Tetragonal In2AlGaSb4 from first principles

This crystal was modelled from InAlSb2 (P-4m2) by replacing 50% of the Al by Ga in an ordered pattern.

PBEsol: plane-wave DFT (VASP), gave the structure
G0W0@PBE: many-body GW (VASP), at the PBEsol geometry
PET-MAD-S 1.6+D3(BJ): machine-learned potential, relaxed for itself

Computing times, on virtual CPUs of a shared server
Method | k-points | One run
PBEsol (VASP) | 4×4×4 | not given
r2SCAN (GPAW) | 4×4×4 | 2.8 min on 4 CPUs
PBE0 (VASP) | 2×2×2 | not given
G0W0@PBE (VASP) | 2×2×2 | not given
PET-MAD-S 1.6+D3(BJ) | n/a | under 1 s on 1 CPU
One run is the wall time to compute the 8-atom cell from scratch, at fixed geometry with those k-points, plus any analysis of its bands, orbitals and charges, which differs between methods.

The G0W0@PBE gap is rough, as its k-mesh is coarse. The hardness isn't simulated, but is estimated as 0.151 times the shear modulus, by Teter's empirical rule. In tests on known covalent crystals, that was typically within 20% of the measured hardness, and at times 50% off. It leaves out the hardening of real samples by alloying, dopants and other defects.

The crystal is tetragonal (I-42m). Its primitive cell in extended XYZ format, in Å:
8
Lattice="-4.4696 4.4696 0 -4.4696 -4.4696 0 0 -4.4696 6.3375" pbc="T T T"
Ga 0 0 0
Al -4.47 0 0
In -2.235 -2.235 3.169
In -6.704 -2.235 3.169
Sb -4.47 -2.246 1.48
Sb -4.47 2.246 1.48
Sb -2.223 -4.47 4.858
Sb -6.716 -4.47 4.858

At 0 K, PBEsol finds no imaginary vibration at the zone centre.

Band gap (eV): PBEsol gives 0.09, G0W0@PBE gives 0.67
Formation energy (eV/atom): PBEsol gives −0.082, PET-MAD-S 1.6+D3(BJ) gives −0.196
Volume per atom (Å³): PBEsol gives 31.65, PET-MAD-S 1.6+D3(BJ) gives 31.49
Bulk modulus (GPa): PBEsol gives 46, PET-MAD-S 1.6+D3(BJ) gives 47
Vickers hardness estimate (GPa): PBEsol gives 3.6, PET-MAD-S 1.6+D3(BJ) gives 3.5

The PBEsol gap is so narrow that the bands may be crossed or inverted. The hybrid PBE0 in the program VASP disagrees on the band gap, giving 1.63 eV.